Crystal record: FeInO4 (I41md)

FeInO4 was derived from FeAlO4 (I41md) by replacing Al by In.

We optimised the atoms and lattice with plane-wave r2SCAN in our DFT code, keeping the symmetry. For comparison we relaxed it with the hybrid HSE06 (our DFT code), PBEsol (our DFT code) and the machine-learned potential CHGNet 0.3.0.

Computing times, on virtual CPUs of a shared AMD EPYC server
Method | k-points | One run
r2SCAN (our DFT code) | 8×8×8 | 4.3 min on 1 CPU
r2SCAN (VASP) | 8×8×8 | not given
PBEsol (our DFT code) | 8×8×8 | 3 min on 1 CPU
r2SCAN (our DFT code, second run) | 8×8×8 | 2.4 min on 1 CPU
OFR2 (VASP) | 8×8×8 | not given
HSE12s (our DFT code) | 5×5×5 | 3.4 min on 4 CPUs
HSE06 (our DFT code) | 8×8×8 | 2.7 min on 16 CPUs
CHGNet 0.3.0 | n/a | under 1 s on 1 CPU
PBEsol+DMFT (w2dynamics) | 8×8×8 | not given
One run is the wall time to compute the 12-atom cell from scratch, at fixed geometry with those k-points, plus any analysis of its bands, orbitals and charges, which differs between methods. DMFT's k-points and times are for primitive cells, which can have fewer atoms, and one run covers its bands and all the iterations of its loop.

Bulk FeInO4 was computed with one antiparallel order, which can lower its symmetry. At its relaxed geometry under PBEsol, the parallel order ends within 15 meV per magnetic atom, so the true order is left open. A review of the runs doubts the band gap, volume per atom and formation energy from HSE06 (our DFT code), as this method may have relaxed the cell to another structure than the given one.

Tetragonal, I41md (No. 109), with a = 6.517 Å, c = 6.206 Å
O 8b (0, 0.314, 0.210), 8b (0.193, 0, 0.524)
In 4a (0, 0, 0.246)
Fe 4a (0, 0, 0.757)

Property | Method and value
Band gap (eV) | r2SCAN gives 0.23, HSE06 gives 1.95, PBEsol gives 0.21
Formation energy (eV/atom) | r2SCAN gives −1.308, HSE06 gives −1.037, PBEsol gives −1.181
Volume per atom (Å³) | r2SCAN gives 10.98, HSE06 gives 11.82, PBEsol gives 10.91, CHGNet 0.3.0 gives 12.02

Dynamical mean-field theory (PBEsol+DMFT in w2dynamics; U = 7.2 eV and J = 0.82 eV on Fe d; a static U of 8 eV on O p) describes the paramagnet at 600 K. Such results depend on U and J, and a gap is typically 0.6 eV off. The paramagnet is an insulator, whose states are 21% Fe d just below the gap and 56% just above. It has a gap of about 1.1 eV and unscreened d moments of up to 2.9 μB.

At 0 K, CHGNet 0.3.0 finds almost no stiffness against one strain.